Crystal record: IrPtAl2 (P-3m1)

IrPtAl2 was modelled from IrAl (Pm-3m) by making a 3 + 3 superlattice of Ir and Pt (111) planes.

Method
The geometry is from r2SCAN (VASP, 450 eV cutoff) under symmetry constraints. Values from PBEsol (VASP) and the machine-learned potential PET-MAD-S 1.6 follow a separate relaxation.

Computing times, on virtual CPUs of a shared Intel Xeon server
Method | k-points | One run
r2SCAN (VASP) | 9×9×3 | 4 min on 1 CPU
PBEsol (VASP) | 9×9×3 | 1.9 min on 1 CPU
v2-sregTM (VASP) | 9×9×3 | 2.9 min on 1 CPU
PET-MAD-S 1.6 | n/a | under 1 s on 1 CPU
One run is the wall time to compute the 12-atom cell from scratch, at fixed geometry with those k-points, plus any analysis of its bands, orbitals and charges, which differs between methods.

A machine-learned potential finds that this structure, once disturbed, distorts and gains at least 10 meV per atom. The density of states is a broadened average over interpolated bands, and can be 20% or more from the value at the Fermi level itself.

Structure
The crystal is trigonal (P-3m1). Its primitive cell in extended XYZ format, in Å:
12
Lattice="4.2765 0 0 -2.1383 3.7036 0 0 0 10.5575" pbc="T T T"
Al 0 2.469 0.865
Al 0 2.469 6.193
Al 2.138 1.235 4.434
Al 2.138 1.235 9.643
Al 0 0 2.655
Al 0 0 7.883
Pt 0 0 10.44
Pt 0 2.469 3.636
Pt 2.138 1.235 1.76
Ir 0 0 5.322
Ir 0 2.469 8.755
Ir 2.138 1.235 7.038

Properties
Formation energy (eV/atom): r2SCAN gives −1.008, PBEsol gives −0.922, PET-MAD-S 1.6 gives −1.001
Volume per atom (Å³): r2SCAN gives 13.93, PBEsol gives 13.87, PET-MAD-S 1.6 gives 13.99
Density of states within 0.4 eV of E_F (states/eV per atom): r2SCAN gives 0.29, PBEsol gives 0.32

It has no band gap in r2SCAN, and the states at the Fermi level are mainly Ir d and Pt d.

Stability
At 0 K, PET-MAD-S 1.6 finds it unstable against strain.